Relaxed structures: CdHgZn2S4

One point defect at a time was put into strained CdHgZn2S4: S vacancy (next to 3 Hg and 1 Zn); Zn vacancy (site 1 of 2); Cd-on-Zn antisite (site 1 of 2). The perfect cell has 32 atoms. Its lattice was held, and the atoms relaxed.

CdHgZn2S4 (P3m1), under +2.4% of biaxial strain in the (0001) plane, relaxed in PBEsol (VASP):
{"group": "P3m1", "cell": {"a": 4.039, "c": 12.876}, "sites": [["Cd", "1a", 0, 0, 0.0004], ["Hg", "1a", 0, 0, 0.5024], ["S", "1a", 0, 0, 0.1963], ["S", "1a", 0, 0, 0.6988], ["S", "1b", "1/3", "2/3", 0.9292], ["S", "1c", "2/3", "1/3", 0.427], ["Zn", "1b", "1/3", "2/3", 0.7489], ["Zn", "1c", "2/3", "1/3", 0.2469]]}

A neutral S vacancy (next to 3 Hg and 1 Zn) in CdHgZn2S4 (P3m1), under +2.4% of biaxial strain in the (0001) plane, 32-atom cell, relaxed in PBEsol (VASP):
{"group": "P3m1", "cell": {"a": 8.077, "c": 12.876}, "sites": [["Cd", "1b", "1/3", "2/3", 0.0019], ["Cd", "3d", 0.3371, 0.1685, 0.0001], ["Hg", "1b", "1/3", "2/3", 0.4972], ["Hg", "3d", 0.2534, 0.1267, 0.493], ["S", "1b", "1/3", "2/3", 0.1998], ["S", "1b", "1/3", "2/3", 0.6992], ["S", "1c", "2/3", "1/3", 0.924], ["S", "3d", 0.1666, 0.3332, 0.9315], ["S", "3d", 0.3287, 0.1644, 0.6953], ["S", "3d", 0.333, 0.1665, 0.2003], ["S", "3d", 0.5067, 0.0133, 0.4372], ["Zn", "1a", 0, 0, 0.2167], ["Zn", "1c", "2/3", "1/3", 0.7379], ["Zn", "3d", 0.0078, 0.5039, 0.2591], ["Zn", "3d", 0.1666, 0.3332, 0.749]]}

A neutral Zn vacancy (site 1 of 2) in CdHgZn2S4 (P3m1), under +2.4% of biaxial strain in the (0001) plane, 32-atom cell, relaxed in PBEsol (VASP):
{"group": "P3m1", "cell": {"a": 8.077, "c": 12.876}, "sites": [["Cd", "1c", "2/3", "1/3", 0.9986], ["Cd", "3d", 0.1581, 0.3163, 0.9964], ["Hg", "1c", "2/3", "1/3", 0.5054], ["Hg", "3d", 0.1685, 0.337, 0.5102], ["S", "1a", 0, 0, 0.91], ["S", "1b", "1/3", "2/3", 0.4241], ["S", "1c", "2/3", "1/3", 0.1968], ["S", "1c", "2/3", "1/3", 0.7009], ["S", "3d", 0.0021, 0.5011, 0.9311], ["S", "3d", 0.166, 0.3321, 0.1948], ["S", "3d", 0.1743, 0.3486, 0.6996], ["S", "3d", 0.331, 0.1655, 0.4286], ["Zn", "1b", "1/3", "2/3", 0.2423], ["Zn", "3d", 0.0068, 0.5034, 0.75], ["Zn", "3d", 0.3328, 0.1664, 0.247]]}

A neutral Cd-on-Zn antisite (site 1 of 2) in CdHgZn2S4 (P3m1), under +2.4% of biaxial strain in the (0001) plane, 32-atom cell, relaxed in PBEsol (VASP):
{"group": "P3m1", "cell": {"a": 8.077, "c": 12.876}, "sites": [["Cd", "1a", 0, 0, 0.747], ["Cd", "1c", "2/3", "1/3", 0.0004], ["Cd", "3d", 0.1687, 0.3374, 0.0027], ["Hg", "1c", "2/3", "1/3", 0.5049], ["Hg", "3d", 0.1673, 0.3346, 0.4988], ["S", "1a", 0, 0, 0.9414], ["S", "1b", "1/3", "2/3", 0.4246], ["S", "1c", "2/3", "1/3", 0.1962], ["S", "1c", "2/3", "1/3", 0.7005], ["S", "3d", 0.167, 0.3339, 0.198], ["S", "3d", 0.1753, 0.3507, 0.6947], ["S", "3d", 0.3348, 0.1674, 0.4271], ["S", "3d", 0.5001, 0.0001, 0.9293], ["Zn", "1b", "1/3", "2/3", 0.2458], ["Zn", "3d", 0.0013, 0.5007, 0.7491], ["Zn", "3d", 0.3339, 0.167, 0.2469]]}
